Crystal record: Co2NiCu3Zn3Al3 (Cmm2)

This crystal was built from NiCuZnAl (P4mm) by replacing 66.7% of the Ni by Co in an ordered pattern.

The DFT code relaxed the cell in r2SCAN, with the DFT code's soft PAW datasets, plane waves to 500 eV, Gaussian smearing of 0.1 eV. A copy was also relaxed with PBEsol and the machine-learned potential SevenNet-0.

Computing times, on virtual CPUs of a shared AMD EPYC server
Method | k-points | One run
r2SCAN | 8×6×8 | 2.8 min on 2 CPUs
PBEsol | 8×6×8 | 2.1 min on 2 CPUs
r2SCAN+rVV10 | 8×6×8 | 1.7 min on 2 CPUs
SevenNet-0 | n/a | under 1 s on 1 CPU
PBEsol+DMFT (w2dynamics) | 10×6×10 | not given
One run is the wall time to compute the 12-atom cell from scratch, at fixed geometry with those k-points, plus any analysis of its bands, orbitals and charges, which differs between methods. DMFT's k-points and times are for primitive cells, which can have fewer atoms, and one run covers its bands and all the iterations of its loop.

r2SCAN tends to overstate a metal's moments. Bulk Co2NiCu3Zn3Al3 was computed with parallel spins. At its relaxed geometry under PBEsol, the lower of two antiparallel starts ends within 15 meV per magnetic atom, so the true order is left open. That test may not hold for r2SCAN, which finds much larger moments.

data_Co2NiCu3Zn3Al3
_symmetry_space_group_name_H-M 'Cmm2'
_symmetry_Int_Tables_number 35
_cell_length_a 4.125
_cell_length_b 12.368
_cell_length_c 5.723
_cell_angle_alpha 90
_cell_angle_beta 90
_cell_angle_gamma 90
loop_
_atom_site_label
_atom_site_fract_x
_atom_site_fract_y
_atom_site_fract_z
Al1 0 0.1679 0.2246
Al2 0 0.5 0.2274
Co1 0 0.3354 0.9976
Ni1 0 0 0.9986
Cu1 0 0.3345 0.4896
Cu2 0 0 0.4923
Zn1 0 0.1678 0.7477
Zn2 0 0.5 0.7472

Method | Formation energy (eV/atom) | Spin moment per atom (μB) | Volume per atom (Å³) | Bulk modulus (GPa)
r2SCAN | −0.266 | 0.18 | 12.17 | n/a
PBEsol | −0.273 | 0.09 | 11.99 | 148
SevenNet-0 | −0.288 | n/a | 12.57 | 129

It has no band gap in r2SCAN. Dynamical mean-field theory (PBEsol+DMFT in w2dynamics; U = 7.3 eV and J = 0.88 eV on Co d; U = 8.5 eV and J = 0.93 eV on Ni d) describes the paramagnet at 600 K. Such results depend on U and J. The paramagnet is a Fermi liquid. It has a mass enhancement of 1.5 and no large unscreened d moment.

At 0 K, r2SCAN finds no imaginary vibration at the zone centre. Its r2SCAN energy of mixing from NiCuZnAl and CoCuZnAl in the P4mm structure is −8 meV/atom.